Relaxed structures: PbTe

One point defect at a time was put into PbTe: Te vacancy; Pb-on-Te antisite; Pb vacancy. The perfect cell has 32 atoms. Its lattice was held, and the atoms relaxed.

A neutral Te vacancy in PbTe (Fm-3m), 32-atom cell, relaxed in r2SCAN (VASP):
{"group": "R3m", "cell": {"a": 18.486, "c": 11.32}, "sites": [["Pb", "3a", 0, 0, 0.4903], ["Pb", "9b", 0.0888, 0.1776, 0.1751], ["Pb", "9b", 0.1312, 0.0656, 0.8389], ["Pb", "9b", 0.1669, 0.3338, 0.8263], ["Pb", "18c", 0.0826, 0.4092, 0.1632], ["Te", "9b", 0.0043, 0.5022, 0.0019], ["Te", "9b", 0.0827, 0.1654, 0.6677], ["Te", "9b", 0.1681, 0.084, 0.3362], ["Te", "18c", 0.0844, 0.4175, 0.6677]]}

A neutral Pb-on-Te antisite in PbTe (Fm-3m), 32-atom cell, spin-polarized, relaxed in r2SCAN (VASP):
{"group": "Im-3m", "cell": {"a": 13.072}, "sites": [["Pb", "2a", 0, 0, 0], ["Pb", "8c", 0.25, 0.25, 0.25], ["Pb", "12d", 0, 0.25, 0.5], ["Pb", "12e", 0, 0, 0.2507], ["Te", "6b", 0, 0, 0.5], ["Te", "24h", 0, 0.2505, 0.2505]]}

A neutral Pb-on-Te antisite in PbTe (Fm-3m), 32-atom cell, spin-polarized, relaxed in PBEsol (VASP) (doubtful):
{"group": "Im-3m", "cell": {"a": 12.887}, "sites": [["Pb", "2a", 0, 0, 0], ["Pb", "8c", 0.25, 0.25, 0.25], ["Pb", "12d", 0, 0.25, 0.5], ["Pb", "12e", 0, 0, 0.2506], ["Te", "6b", 0, 0, 0.5], ["Te", "24h", 0, 0.2506, 0.2506]]}

A neutral Pb vacancy in PbTe (Fm-3m), 32-atom cell, spin-polarized, relaxed in r2SCAN (VASP):
{"group": "Im-3m", "cell": {"a": 13.072}, "sites": [["Pb", "6b", 0, 0, 0.5], ["Pb", "24h", 0, 0.2478, 0.2478], ["Te", "8c", 0.25, 0.25, 0.25], ["Te", "12d", 0, 0.25, 0.5], ["Te", "12e", 0, 0, 0.2512]]}
